Relaxed structures: Mo6PtAl

In Mo6PtAl, one Al atom in 4 was replaced by Si or Zn. All runs used one cell of 32 atoms, in which the atoms and the lattice relaxed.

Si substituting for Al in Mo6PtAl (Pm-3), 1 in 4, relaxed in PBE (Quantum ESPRESSO):
{"group": "Im-3", "cell": {"a": 9.953}, "sites": [["Al", "6b", 0, 0, 0.5], ["Mo", "24g", 0, 0.1223, 0.248], ["Mo", "24g", 0, 0.3776, 0.2502], ["Pt", "8c", 0.25, 0.25, 0.25], ["Si", "2a", 0, 0, 0]]}

Zn substituting for Al in Mo6PtAl (Pm-3), 1 in 4, relaxed in PBE (Quantum ESPRESSO):
{"group": "Im-3", "cell": {"a": 9.964}, "sites": [["Al", "6b", 0, 0, 0.5], ["Mo", "24g", 0, 0.1224, 0.2503], ["Mo", "24g", 0, 0.3773, 0.25], ["Pt", "8c", 0.25, 0.25, 0.25], ["Zn", "2a", 0, 0, 0]]}
